Crystal record: CaOsPtSi2 (I-4m2)

This crystal was modelled from CaRuPtSi2 (I-4m2) by replacing Ru by Os.

Structure relaxed by r2SCAN in the program VASP. Relaxed separately: PBEsol (VASP), the machine-learned potential SevenNet-l3i5 and TM (VASP).

Computing times, on virtual CPUs of a shared Intel Xeon server
Method | k-points | One run
r2SCAN (VASP) | 10×10×10 | 2.4 min on 1 CPU
PBEsol (VASP) | 10×10×10 | 58 s on 1 CPU
r2SCAN+rVV10 (VASP) | 10×10×10 | 1.9 min on 2 CPUs
TM (VASP) | 10×10×10 | 2.5 min on 1 CPU
HSE06 (VASP) | 8×8×8 | 6 min on 16 CPUs
SevenNet-l3i5 | n/a | under 1 s on 1 CPU
One run is the wall time to compute the 5-atom cell from scratch, at fixed geometry with those k-points, plus any analysis of its bands, orbitals and charges, which differs between methods. HSE06 (VASP) takes its exact exchange from every second k-point along each axis.

Optical values are for the mean permittivity over polarisations, from direct transitions, broadened by 0.1 eV or more, and lack excitons, local fields and phonons. They have a k-mesh of their own (18×18×18), which can leave them a few per cent off. Free electrons have Gaussian fillings of 0.2 eV here, and an assumed damping of 0.1 eV. In tests on known metals, the reflectance of orange or red light was typically 5 points off, but up to 30 in coloured ones such as copper and gold. In tests on known crystals, the index and extinction at 193 nm were typically 0.1 off, and at times 0.6. TM is Tao and Mo's meta-GGA, which comes from an expansion of the density matrix. The density of states is a broadened average over interpolated bands, and can be 20% or more from the value at the Fermi level itself.

{"space_group": "I-4m2 (No. 119)", "abc_angstrom": [4.108, 4.108, 10.051], "angles": [90, 90, 90], "sites": [["Si", "4e", 0, 0, 0.3757], ["Ca", "2a", 0, 0, 0], ["Os", "2d", 0.5, 0, 0.25], ["Pt", "2c", 0, 0.5, 0.25]]}

Property | r2SCAN | PBEsol | SevenNet-l3i5 | TM
Formation energy (eV/atom) | −0.844 | −0.800 | −0.721 | −0.770
Volume per atom (Å³) | 16.96 | 16.71 | 17.34 | 16.64
Reflectance at 589 nm (%) | 49.6 | 52.5 | n/a | 51.8
Refractive index at 589 nm | 3.15 | 2.98 | n/a | 3.12
Extinction coefficient at 193 nm | 1.74 | 1.89 | n/a | 1.81
Bulk modulus (GPa) | n/a | n/a | 134 | n/a
Density of states at E_F (states/eV per atom) | 0.28 | 0.31 | n/a | 0.31

It has no band gap in r2SCAN. It has none in HSE06 either.

At 0 K, SevenNet-l3i5 finds no imaginary vibration in a supercell of 40 atoms.